Relaxed structures: K2ClI

In K2ClI, a fraction x of the K atoms was replaced by Cs. Every composition used one cell of 8 atoms with 4 of these sites, and the atoms and the lattice relaxed.

CsKClI (P4/mmm), relaxed in PBEsol:
{"group": "P4/mmm", "cell": {"a": 5.14, "c": 6.849}, "sites": [["Cl", "1c", 0.5, 0.5, 0], ["Cs", "1d", 0.5, 0.5, 0.5], ["I", "1b", 0, 0, 0.5], ["K", "1a", 0, 0, 0]]}

Cs2ClI (P4/mmm), relaxed in PBEsol:
{"group": "P4/mmm", "cell": {"a": 5.19, "c": 7.345}, "sites": [["Cl", "1c", 0.5, 0.5, 0], ["Cs", "1a", 0, 0, 0], ["Cs", "1d", 0.5, 0.5, 0.5], ["I", "1b", 0, 0, 0.5]]}
